Au4NiIn2Sn (Pmm2)

This crystal was modelled from Au4CuIn2Sn (Pmm2; itself made from Au4In3Sn by substitution) by replacing Cu by Ni.

GPAW relaxed the cell in PBEsol, with GPAW's PBE PAW data sets, plane waves to 600 eV, Gaussian smearing of 0.1 eV. A copy was also relaxed with the machine-learned potential PET-OMat-S.

Computing times, on virtual CPUs of a shared server
Method | k-points | One run
PBEsol (GPAW) | 10×8×3 | 96 s on 8 CPUs
PET-OMat-S | n/a | under 1 s on 1 CPU
One run is the wall time to compute the 8-atom cell from scratch, at fixed geometry with those k-points, plus any analysis of its bands, orbitals and charges, which differs between methods.

A machine-learned potential finds that this structure, once disturbed, distorts and gains at least 90 meV per atom. The density of states is a broadened average over interpolated bands, and can be 20% or more from the value at the Fermi level itself. The properties listed below are for a state with no moment on Ni. A review of the runs doubts the density of states, as the k-mesh, or the interpolation on it, may be too coarse.

The crystal is orthorhombic (Pmm2). Its primitive cell in JSON:
{"lattice_angstrom": [[3.369, 0.0, 0.0], [0.0, 4.3192, 0.0], [0.0, 0.0, 10.4871]], "species": ["Ni", "In", "In", "Sn", "Au", "Au", "Au", "Au"], "fractional": [[0.0, 0.5, 0.8622], [0.0, 0.0, 0.1377], [0.5, 0.0, 0.6566], [0.5, 0.5, 0.3431], [0.5, 0.5, 0.072], [0.0, 0.5, 0.608], [0.0, 0.0, 0.416], [0.5, 0.0, 0.9045]]}

Property | PBEsol | PET-OMat-S
Formation energy (eV/atom) | −0.047 | −0.045
Volume per atom (Å³) | 19.08 | 20.26
Density of states at E_F (states/eV per atom) | 0.45 | n/a

It has no band gap in PBEsol.

At 0 K, PET-OMat-S finds a vibration that is very soft or unstable.